Relaxed structures: HfTiRuCu

Films of HfTiRuCu with (110) faces were cut to different thicknesses. Each has the bulk's composition, and bare surfaces. The in-plane lattice was held at the bulk's, and all atoms relaxed.

HfTiRuCu (P4mm), relaxed in PBEsol (Quantum ESPRESSO):
{"group": "P4mm", "cell": {"a": 3.107, "c": 6.311}, "sites": [["Cu", "1a", 0, 0, 0.4779], ["Hf", "1b", 0.5, 0.5, 0.7528], ["Ru", "1a", 0, 0, 0.019], ["Ti", "1b", 0.5, 0.5, 0.2502]]}

The (110) surface of HfTiRuCu (P4mm), 4.4 Å film, relaxed in PBEsol (Quantum ESPRESSO):
8
Lattice="6.3112 0 0 0 4.3939 0 0 0 15.2004" pbc="T T F"
Hf 1.483 0 6.444
Ti 4.857 0 6.56
Ru 6.23 2.197 6.647
Cu 3.208 2.197 6.771
Cu 3.208 0 8.43
Ru 6.23 0 8.553
Ti 4.857 2.197 8.64
Hf 1.483 2.197 8.756

The (110) surface of HfTiRuCu (P4mm), 6.6 Å film, relaxed in PBEsol (Quantum ESPRESSO):
12
Lattice="6.3112 0 0 0 4.3939 0 0 0 17.4008" pbc="T T F"
Hf 1.447 0 6.408
Ti 4.824 0 6.545
Ru 6.204 2.197 6.644
Cu 3.26 2.197 6.665
Cu 3.244 0 8.7
Ru 6.239 0 8.7
Hf 1.582 2.197 8.7
Ti 4.8 2.197 8.7
Cu 3.26 2.197 10.736
Ru 6.204 2.197 10.756
Ti 4.824 0 10.856
Hf 1.447 0 10.993

The (110) surface of HfTiRuCu (P4mm), 8.8 Å film, relaxed in PBEsol (Quantum ESPRESSO):
16
Lattice="6.3112 0 0 0 4.3939 0 0 0 19.6012" pbc="T T F"
Hf 1.445 0 6.377
Ti 4.842 0 6.474
Cu 3.267 2.197 6.674
Ru 6.202 2.197 6.664
Cu 3.262 0 8.486
Ru 6.211 0 8.691
Hf 1.573 2.197 8.685
Ti 4.754 2.197 8.724
Hf 1.573 0 10.916
Ti 4.754 0 10.877
Ru 6.211 2.197 10.91
Cu 3.262 2.197 11.115
Cu 3.267 0 12.927
Ru 6.202 0 12.938
Ti 4.842 2.197 13.127
Hf 1.445 2.197 13.224
